Crystal record: RuF2Br2 (Cmmm)

The starting structure is a calculated one, made by putting other elements into a structure from the Materials Project or the Crystallography Open Database and relaxing it with the learned potential PET-OMat.

The geometry is from rVV10 (our DFT code, 420 eV cutoff) under symmetry constraints. Single-point runs followed with the hybrid HSE06 (our DFT code) and MS-PBEl (VASP).

Computing times, on virtual CPUs of a shared AMD EPYC server
Method | k-points | One run
rVV10 (our DFT code) | 5×5×7 | 24 s on 1 CPU
MS-PBEl (VASP) | 5×5×7 | not given
r2SCAN+rVV10 (VASP) | 5×5×7 | not given
HISS (our DFT code) | 3×3×4 | 42 s on 1 CPU
HSE06 (our DFT code) | 3×3×4 | 37 s on 1 CPU
RPA@r2SCAN (VASP) | n/a | not given
One run is the wall time to compute the 5-atom cell from scratch, at fixed geometry with those k-points, plus any analysis of its bands, orbitals and charges, which differs between methods. The RPA's time for a cell covers about twenty starts of its program, on the primitive cell and several k-meshes, which count as one run.

The formation energy's elemental references include the Br2 molecule. MS-PBEl is a meta-GGA “made simple”, meant for molecules on metals. MS-PBEl typically makes a semiconductor's gap 0.7 eV too narrow. Bulk RuF2Br2 was computed with parallel spins. At its relaxed geometry under rVV10, the lower of two antiparallel starts ends about 45 meV per magnetic atom lower, so the moment, gap and stability given are not the ground state's. The geometry comes from the rVV10 functional, which tends to make lattice constants too large, by up to about 3%.

Property | rVV10 | HSE06 | MS-PBEl
Band gap (eV) | 0.20 | 1.96 | 0.68
Formation energy (eV/atom) | −1.242 | n/a | n/a
Spin moment per atom (μB) | 0.40 | 0.40 | 0.40
Volume per atom (Å³) | 20.00 | n/a | n/a
Bulk modulus (GPa) | 24 | n/a | n/a

The rVV10 gap is so narrow that the bands may be crossed or inverted. The hybrid HISS in our DFT code disagrees on the band gap, giving 2.49 eV. PBEsol+DMFT in the program w2dynamics has no result, as its self-consistent loop didn't settle.

At 0 K, rVV10 finds no imaginary vibration at the zone centre. The RPA's numerical error is about 5 meV per atom in a crystal with a clear gap and 15 in one without (40 in a magnetic metal), or at times three times that, so it doesn't resolve smaller differences. In RPA@r2SCAN (VASP), at the rVV10 geometry and so with some strain energy, this crystal's formation energy from the elements is −1.031 eV/atom.

{"space_group": "Cmmm (No. 65)", "abc_angstrom": [7.182, 7.446, 3.739], "angles": [90, 90, 90], "sites": [["F", "4i", 0, 0.2554, 0], ["Br", "4h", 0.2405, 0, 0.5], ["Ru", "2a", 0, 0, 0]]}